Relaxed structures: LaCu2Si2

A uniaxial stress strained LaCu2Si2 along [110]. Positive strain is tensile. Indices refer to the conventional cell of the ordered crystal (I4/mmm). The atoms and the rest of the lattice relaxed, so that the only stress is the imposed one.

LaCu2Si2 (I4/mmm), relaxed in LDA (CP2K):
{"group": "I4/mmm", "cell": {"a": 4.087, "c": 9.767}, "sites": [["Cu", "4d", 0, 0.5, 0.25], ["La", "2a", 0, 0, 0], ["Si", "4e", 0, 0, 0.3765]]}

LaCu2Si2 (I4/mmm), +1.5% uniaxial strain along [110], relaxed in r2SCAN (VASP):
{"group": "Fmmm", "cell": {"a": 5.851, "b": 5.95, "c": 9.846}, "sites": [["Cu", "8f", 0.25, 0.25, 0.25], ["La", "4a", 0, 0, 0], ["Si", "8i", 0, 0, 0.3767]]}

LaCu2Si2 (I4/mmm), +1.5% uniaxial strain along [110], relaxed in PBEsol (Quantum ESPRESSO) (doubtful):
{"group": "Fmmm", "cell": {"a": 5.789, "b": 5.885, "c": 9.782}, "sites": [["Cu", "8f", 0.25, 0.25, 0.25], ["La", "4a", 0, 0, 0], ["Si", "8i", 0, 0, 0.3764]]}

LaCu2Si2 (I4/mmm), +1.5% uniaxial strain along [110], relaxed in LDA (CP2K):
{"group": "Fmmm", "cell": {"a": 5.769, "b": 5.867, "c": 9.703}, "sites": [["Cu", "8f", 0.25, 0.25, 0.25], ["La", "4a", 0, 0, 0], ["Si", "8i", 0, 0, 0.3759]]}

LaCu2Si2 (I4/mmm), +3% uniaxial strain along [110], relaxed in r2SCAN (VASP):
{"group": "Fmmm", "cell": {"a": 5.838, "b": 6.038, "c": 9.783}, "sites": [["Cu", "8f", 0.25, 0.25, 0.25], ["La", "4a", 0, 0, 0], ["Si", "8i", 0, 0, 0.3759]]}

LaCu2Si2 (I4/mmm), +3% uniaxial strain along [110], relaxed in PBEsol (Quantum ESPRESSO) (doubtful):
{"group": "Fmmm", "cell": {"a": 5.782, "b": 5.972, "c": 9.718}, "sites": [["Cu", "8f", 0.25, 0.25, 0.25], ["La", "4a", 0, 0, 0], ["Si", "8i", 0, 0, 0.3755]]}

LaCu2Si2 (I4/mmm), +3% uniaxial strain along [110], relaxed in LDA (CP2K):
{"group": "Fmmm", "cell": {"a": 5.757, "b": 5.953, "c": 9.639}, "sites": [["Cu", "8f", 0.25, 0.25, 0.25], ["La", "4a", 0, 0, 0], ["Si", "8i", 0, 0, 0.3751]]}

LaCu2Si2 (I4/mmm), +4.5% uniaxial strain along [110], relaxed in r2SCAN (VASP):
{"group": "Fmmm", "cell": {"a": 5.822, "b": 6.126, "c": 9.737}, "sites": [["Cu", "8f", 0.25, 0.25, 0.25], ["La", "4a", 0, 0, 0], ["Si", "8i", 0, 0, 0.3754]]}

LaCu2Si2 (I4/mmm), +4.5% uniaxial strain along [110], relaxed in PBEsol (Quantum ESPRESSO) (doubtful):
{"group": "Fmmm", "cell": {"a": 5.767, "b": 6.059, "c": 9.665}, "sites": [["Cu", "8f", 0.25, 0.25, 0.25], ["La", "4a", 0, 0, 0], ["Si", "8i", 0, 0, 0.3749]]}

LaCu2Si2 (I4/mmm), +4.5% uniaxial strain along [110], relaxed in LDA (CP2K):
{"group": "Fmmm", "cell": {"a": 5.743, "b": 6.04, "c": 9.587}, "sites": [["Cu", "8f", 0.25, 0.25, 0.25], ["La", "4a", 0, 0, 0], ["Si", "8i", 0, 0, 0.3745]]}

LaCu2Si2 (I4/mmm), +4.5% uniaxial strain along [110], other dimensions held, relaxed in r2SCAN (VASP):
{"group": "Fmmm", "cell": {"a": 5.862, "b": 6.126, "c": 9.908}, "sites": [["Cu", "8f", 0.25, 0.25, 0.25], ["La", "4a", 0, 0, 0], ["Si", "8i", 0, 0, 0.376]]}

LaCu2Si2 (I4/mmm), +4.5% uniaxial strain along [110], other dimensions held, relaxed in PBEsol (Quantum ESPRESSO) (doubtful):
{"group": "Fmmm", "cell": {"a": 5.798, "b": 6.059, "c": 9.846}, "sites": [["Cu", "8f", 0.25, 0.25, 0.25], ["La", "4a", 0, 0, 0], ["Si", "8i", 0, 0, 0.3755]]}

LaCu2Si2 (I4/mmm), +4.5% uniaxial strain along [110], other dimensions held, relaxed in LDA (CP2K):
{"group": "Fmmm", "cell": {"a": 5.78, "b": 6.04, "c": 9.766}, "sites": [["Cu", "8f", 0.25, 0.25, 0.25], ["La", "4a", 0, 0, 0], ["Si", "8i", 0, 0, 0.3749]]}
